Crystal record: EuPrPt8C2 (P6/mmm)

The starting structure is that of PrCo4B (P6/mmm), with the Pr on one of its sites replaced by Eu, B replaced by C, and Co replaced by Pt.

VASP relaxed the atoms and the lattice in PBE+U, with PBE PAW potentials (C, Pr_3, Eu, Pt), a 520 eV cutoff, Gaussian smearing of 0.1 eV, U = 6 eV on Eu f and 6×6×4 k-points along the computed cell's own vectors. The spins are collinear and spin–orbit coupling is left out, so no moment has an orbital part. An atom's moment is the part within a sphere round it, so the atoms' moments needn't add up to the cell's. In a test, a search of spin orders like the one below ended with antiparallel spins for three in four known antiferromagnets, and with parallel ones for seven in eight ferromagnets.

Computing times, on virtual CPUs of a shared Intel Xeon server
Method | k-points | Work | Runs | Total CPU time
PBE+U (VASP) | 6×6×4 | 1 cell of 12 atoms, relaxed | 7 | 31 h
A total includes any relaxation, mostly from another method's geometry, and further runs for band edges, spin states, other properties or references, whose cells and meshes can differ.

The 4f electrons of Pr are frozen in the core, as in Pr³⁺, so no computed moment includes theirs. By Hund's rules the free ion has 3.2 μB, from spin and orbit together, and a crystal's field can lower that. The PBE+U formation energy is against the pure elements, each relaxed by the same method, and has no fitted corrections. In a test on known compounds, such values lay typically 0.05 eV per atom from measured enthalpies, and over 0.18 in one case of ten. It doesn't show whether the crystal is stable against other compounds.

The crystal is hexagonal, P6/mmm (No. 191), with a = 5.552 Å, c = 7.529 Å. These and the sites are of the conventional cell, and the computed one has 12 atoms.

Element | Site | Position | Spin moment in PBE+U, without the 4f electrons of Pr (μB)
C | 2d | 1/3, 2/3, 1/2 | 0.00
Pr | 1b | 0, 0, 1/2 | 0.01
Eu | 1a | 0, 0, 0 | 6.69
Pt | 6i | 0, 1/2, 0.3026 | 0.00
Pt | 2c | 1/3, 2/3, 0 | −0.03

Property | Method and value
Net spin moment of the 12-atom cell, without the 4f electrons of Pr | PBE+U gives 6.99 μB
Formation energy | PBE+U gives −0.252 eV/atom
Volume | PBE+U gives 16.75 Å³ per atom

In PBE+U the state given has parallel spins, and no gap or one of under 0.1 eV. Its spins started with sizes of 7 μB on Eu. The crystal was first relaxed from a start with parallel spins, and two other patterns of signs were then tried at that geometry. The first state is the one given. The nearest other had antiparallel spins that cancel, and lay within 1 meV per atom of Eu of it, above or below. So small a difference leaves the true order open. The relaxation kept the symmetry of the atoms and their starting spins. Any distortions of under 0.02 Å were then averaged out.